Crystal record: Li2PbGeTeS2Se (Cm)

This crystal was built from Li2PbGeS3Se (Cm) by replacing 33.3% of the S by Te in an ordered pattern.

HSE06: hybrid DFT (our DFT code), gave the structure
r2SCAN: meta-GGA DFT (our DFT code), relaxed for itself
MACE-MPA-0: machine-learned potential, relaxed for itself

Computing times, on virtual CPUs of a shared AMD EPYC server
Method | k-points | One run
HSE06 (our DFT code) | 4×4×4 | 70 s on 2 CPUs
r2SCAN (our DFT code) | 6×6×6 | 1.8 min on 1 CPU
MS2 (GPAW) | 6×6×6 | not given
DD-r2SCANH (VASP) | 3×3×3 | not given
MACE-MPA-0 | n/a | under 1 s on 1 CPU
One run is the wall time to compute the 8-atom cell from scratch, at fixed geometry with those k-points, plus any analysis of its bands, orbitals and charges, which differs between methods. One run of DD-r2SCANH (VASP) leaves out the run for its permittivity. Semilocal runs correct the energies, forces and stresses of HSE06 (our DFT code) for a coarse k-mesh, and a single run's time leaves them out.

A machine-learned potential finds that this structure, once disturbed, distorts and gains at least 6 meV per atom. Spin-orbit coupling is left out of the properties listed below, though the crystal holds Pb and Te. The formation energy's elemental references include the S8 molecule.

{"space_group": "Cm (No. 8)", "abc_angstrom": [8.225, 9.318, 6.338], "angles": [90, 128.62, 90], "sites": [["Li", "4b", 0.0335, 0.2645, 0.0068], ["Te", "2a", 0.8396, 0, 0.9032], ["S", "4b", 0.3121, 0.1959, 0.4964], ["Ge", "2a", 0.4567, 0, 0.48], ["Se", "2a", 0.4259, 0, 0.0846], ["Pb", "2a", 0.0107, 0, 0.5442]]}

Band gap (eV): HSE06 gives 2.19, r2SCAN gives 1.82
Formation energy (eV/atom): HSE06 gives −0.775, r2SCAN gives −0.823, MACE-MPA-0 gives −0.700
Volume per atom (Å³): HSE06 gives 23.72, r2SCAN gives 23.80, MACE-MPA-0 gives 24.42
Harmonic-mean electron mass (m_e): r2SCAN gives 0.366

In HSE06 the gap is indirect. PBEsol in our DFT code disagrees on the band gap, giving 1.22 eV.

At 0 K, HSE06 finds it unstable, with imaginary vibration at the zone centre (down to 55i cm⁻¹).